Relaxed structures: Pd2Al3

In Pd2Al3, one Pd atom in 18 was replaced by Si or Nb. All runs used one cell of 45 atoms, in which the atoms and the lattice relaxed.

Si substituting for Pd in Pd2Al3 (P-3m1), 1 in 18, relaxed in r2SCAN:
{"group": "R3m", "cell": {"a": 12.696, "c": 15.419}, "sites": [["Al", "3a", 0, 0, 0.229], ["Al", "3a", 0, 0, 0.5632], ["Al", "3a", 0, 0, 0.9016], ["Al", "9b", 0.1004, 0.5502, 0.3249], ["Al", "9b", 0.1103, 0.2206, 0.3265], ["Al", "9b", 0.1107, 0.5553, 0.659], ["Al", "9b", 0.2175, 0.435, 0.4498], ["Al", "9b", 0.2217, 0.4434, 0.109], ["Al", "9b", 0.2221, 0.1111, 0.1119], ["Al", "18c", 0.0002, 0.3306, 0.2282], ["Pd", "3a", 0, 0, 0.0604], ["Pd", "3a", 0, 0, 0.3912], ["Pd", "9b", 0.1069, 0.2139, 0.8262], ["Pd", "9b", 0.1086, 0.2173, 0.4985], ["Pd", "9b", 0.1108, 0.5554, 0.8299], ["Pd", "18c", 0.0006, 0.3339, 0.3915], ["Si", "3a", 0, 0, 0.7296]]}

Si substituting for Pd in Pd2Al3 (P-3m1), 1 in 18, relaxed in PBEsol:
{"group": "R3m", "cell": {"a": 12.665, "c": 15.384}, "sites": [["Al", "3a", 0, 0, 0.2292], ["Al", "3a", 0, 0, 0.5633], ["Al", "3a", 0, 0, 0.9018], ["Al", "9b", 0.1004, 0.5502, 0.3247], ["Al", "9b", 0.1103, 0.2206, 0.3263], ["Al", "9b", 0.1106, 0.5553, 0.6589], ["Al", "9b", 0.2176, 0.4353, 0.4497], ["Al", "9b", 0.2217, 0.4434, 0.1089], ["Al", "9b", 0.2222, 0.1111, 0.112], ["Al", "18c", 0.0001, 0.3304, 0.2284], ["Pd", "3a", 0, 0, 0.0609], ["Pd", "3a", 0, 0, 0.3916], ["Pd", "9b", 0.1071, 0.2143, 0.8259], ["Pd", "9b", 0.1086, 0.2172, 0.4979], ["Pd", "9b", 0.1108, 0.5554, 0.8294], ["Pd", "18c", 0.0006, 0.3339, 0.392], ["Si", "3a", 0, 0, 0.7298]]}

Si substituting for Pd in Pd2Al3 (P-3m1), 1 in 18, relaxed in r2SCAN+SOC:
{"group": "R3m", "cell": {"a": 12.696, "c": 15.416}, "sites": [["Al", "3a", 0, 0, 0.235], ["Al", "3a", 0, 0, 0.5624], ["Al", "3a", 0, 0, 0.8965], ["Al", "9b", 0.1003, 0.5502, 0.6582], ["Al", "9b", 0.1103, 0.2206, 0.6598], ["Al", "9b", 0.1107, 0.5553, 0.9924], ["Al", "9b", 0.2175, 0.435, 0.7831], ["Al", "9b", 0.2217, 0.4434, 0.4424], ["Al", "9b", 0.2221, 0.1111, 0.4452], ["Al", "18c", 0.0002, 0.3306, 0.5615], ["Pd", "3a", 0, 0, 0.3937], ["Pd", "3a", 0, 0, 0.7245], ["Pd", "9b", 0.1069, 0.2138, 0.1595], ["Pd", "9b", 0.1086, 0.2173, 0.8318], ["Pd", "9b", 0.1108, 0.5554, 0.1632], ["Pd", "18c", 0.0006, 0.3339, 0.7249], ["Si", "3a", 0, 0, 0.0629]]}

Si substituting for Pd in Pd2Al3 (P-3m1), 1 in 18, relaxed in HISS:
{"group": "R3m", "cell": {"a": 12.681, "c": 15.362}, "sites": [["Al", "3a", 0, 0, 0.2292], ["Al", "3a", 0, 0, 0.564], ["Al", "3a", 0, 0, 0.9029], ["Al", "9b", 0.0992, 0.5496, 0.3245], ["Al", "9b", 0.11, 0.22, 0.3264], ["Al", "9b", 0.1104, 0.5552, 0.6587], ["Al", "9b", 0.2168, 0.4336, 0.45], ["Al", "9b", 0.2216, 0.4432, 0.109], ["Al", "9b", 0.2222, 0.1111, 0.112], ["Al", "18c", 0.0002, 0.3301, 0.2282], ["Pd", "3a", 0, 0, 0.0614], ["Pd", "3a", 0, 0, 0.3919], ["Pd", "9b", 0.1058, 0.2115, 0.8244], ["Pd", "9b", 0.1083, 0.2167, 0.4979], ["Pd", "9b", 0.1109, 0.5554, 0.8292], ["Pd", "18c", 0.0001, 0.3329, 0.7256], ["Si", "3a", 0, 0, 0.7315]]}

Si substituting for Pd in Pd2Al3 (P-3m1), 1 in 18, relaxed in HSE06:
{"group": "R3m", "cell": {"a": 12.702, "c": 15.397}, "sites": [["Al", "3a", 0, 0, 0.2292], ["Al", "3a", 0, 0, 0.5638], ["Al", "3a", 0, 0, 0.9027], ["Al", "9b", 0.0993, 0.5497, 0.3245], ["Al", "9b", 0.1101, 0.2201, 0.3263], ["Al", "9b", 0.1104, 0.5552, 0.6587], ["Al", "9b", 0.2169, 0.4339, 0.45], ["Al", "9b", 0.2216, 0.4433, 0.109], ["Al", "9b", 0.2222, 0.1111, 0.112], ["Al", "18c", 0.0002, 0.3301, 0.2283], ["Pd", "3a", 0, 0, 0.0612], ["Pd", "3a", 0, 0, 0.3917], ["Pd", "9b", 0.1061, 0.2123, 0.8249], ["Pd", "9b", 0.1084, 0.2167, 0.498], ["Pd", "9b", 0.1108, 0.5554, 0.8294], ["Pd", "18c", 0, 0.3329, 0.7254], ["Si", "3a", 0, 0, 0.731]]}

Nb substituting for Pd in Pd2Al3 (P-3m1), 1 in 18, relaxed in r2SCAN:
{"group": "R3m", "cell": {"a": 12.689, "c": 15.6}, "sites": [["Al", "3a", 0, 0, 0.1049], ["Al", "3a", 0, 0, 0.4376], ["Al", "3a", 0, 0, 0.7676], ["Al", "9b", 0.1052, 0.5526, 0.5469], ["Al", "9b", 0.1108, 0.5554, 0.8912], ["Al", "9b", 0.1109, 0.2219, 0.5548], ["Al", "9b", 0.2192, 0.4384, 0.6768], ["Al", "9b", 0.2217, 0.4434, 0.3398], ["Al", "9b", 0.222, 0.111, 0.3411], ["Al", "18c", 0.0009, 0.3299, 0.4382], ["Nb", "3a", 0, 0, 0.9377], ["Pd", "3a", 0, 0, 0.274], ["Pd", "3a", 0, 0, 0.6082], ["Pd", "9b", 0.2211, 0.4422, 0.5023], ["Pd", "9b", 0.2221, 0.4442, 0.8386], ["Pd", "9b", 0.2221, 0.4442, 0.1703], ["Pd", "18c", 0.0004, 0.3337, 0.6092]]}

Nb substituting for Pd in Pd2Al3 (P-3m1), 1 in 18, relaxed in PBEsol:
{"group": "R3m", "cell": {"a": 12.656, "c": 15.552}, "sites": [["Al", "3a", 0, 0, 0.1046], ["Al", "3a", 0, 0, 0.4373], ["Al", "3a", 0, 0, 0.7673], ["Al", "9b", 0.1052, 0.5526, 0.548], ["Al", "9b", 0.1108, 0.5554, 0.891], ["Al", "9b", 0.1109, 0.2219, 0.5547], ["Al", "9b", 0.2195, 0.439, 0.6767], ["Al", "9b", 0.2218, 0.4435, 0.34], ["Al", "9b", 0.222, 0.111, 0.3412], ["Al", "18c", 0.0009, 0.3302, 0.438], ["Nb", "3a", 0, 0, 0.9371], ["Pd", "3a", 0, 0, 0.2736], ["Pd", "3a", 0, 0, 0.6075], ["Pd", "9b", 0.2213, 0.4426, 0.5029], ["Pd", "9b", 0.2221, 0.4442, 0.1707], ["Pd", "9b", 0.2222, 0.1111, 0.1722], ["Pd", "18c", 0.0004, 0.3335, 0.6087]]}

Nb substituting for Pd in Pd2Al3 (P-3m1), 1 in 18, relaxed in r2SCAN+SOC:
{"group": "R3m", "cell": {"a": 12.689, "c": 15.597}, "sites": [["Al", "3a", 0, 0, 0.1049], ["Al", "3a", 0, 0, 0.4376], ["Al", "3a", 0, 0, 0.7675], ["Al", "9b", 0.1052, 0.5526, 0.5469], ["Al", "9b", 0.1108, 0.5554, 0.8912], ["Al", "9b", 0.111, 0.2219, 0.5547], ["Al", "9b", 0.2192, 0.4384, 0.6768], ["Al", "9b", 0.2217, 0.4434, 0.3398], ["Al", "9b", 0.222, 0.111, 0.3411], ["Al", "18c", 0.0009, 0.3299, 0.4382], ["Nb", "3a", 0, 0, 0.9376], ["Pd", "3a", 0, 0, 0.274], ["Pd", "3a", 0, 0, 0.6081], ["Pd", "9b", 0.2211, 0.4423, 0.5024], ["Pd", "9b", 0.2221, 0.4442, 0.8386], ["Pd", "9b", 0.2221, 0.4442, 0.1704], ["Pd", "18c", 0.0004, 0.3337, 0.6092]]}

Nb substituting for Pd in Pd2Al3 (P-3m1), 1 in 18, relaxed in HISS:
{"group": "R3m", "cell": {"a": 12.667, "c": 15.563}, "sites": [["Al", "3a", 0, 0, 0.1036], ["Al", "3a", 0, 0, 0.4377], ["Al", "3a", 0, 0, 0.7679], ["Al", "9b", 0.1046, 0.5523, 0.5451], ["Al", "9b", 0.1108, 0.5554, 0.8919], ["Al", "9b", 0.1109, 0.2218, 0.5547], ["Al", "9b", 0.2191, 0.4383, 0.6771], ["Al", "9b", 0.2218, 0.4436, 0.34], ["Al", "9b", 0.222, 0.111, 0.3414], ["Al", "18c", 0.0012, 0.3291, 0.4381], ["Nb", "3a", 0, 0, 0.9372], ["Pd", "3a", 0, 0, 0.273], ["Pd", "3a", 0, 0, 0.6081], ["Pd", "9b", 0.2211, 0.4422, 0.5033], ["Pd", "9b", 0.222, 0.111, 0.1726], ["Pd", "9b", 0.2221, 0.4442, 0.1713], ["Pd", "18c", 0.0002, 0.3328, 0.942]]}

Nb substituting for Pd in Pd2Al3 (P-3m1), 1 in 18, relaxed in HSE06:
{"group": "R3m", "cell": {"a": 12.685, "c": 15.597}, "sites": [["Al", "3a", 0, 0, 0.1036], ["Al", "3a", 0, 0, 0.4375], ["Al", "3a", 0, 0, 0.7676], ["Al", "9b", 0.1048, 0.5524, 0.5461], ["Al", "9b", 0.1108, 0.5554, 0.8916], ["Al", "9b", 0.1109, 0.2219, 0.5546], ["Al", "9b", 0.2193, 0.4387, 0.6771], ["Al", "9b", 0.2218, 0.4437, 0.34], ["Al", "9b", 0.222, 0.111, 0.3414], ["Al", "18c", 0.0011, 0.3294, 0.438], ["Nb", "3a", 0, 0, 0.937], ["Pd", "3a", 0, 0, 0.2731], ["Pd", "3a", 0, 0, 0.6081], ["Pd", "9b", 0.2212, 0.4424, 0.503], ["Pd", "9b", 0.2221, 0.4442, 0.171], ["Pd", "9b", 0.2222, 0.1111, 0.1725], ["Pd", "18c", 0.0001, 0.3328, 0.9421]]}
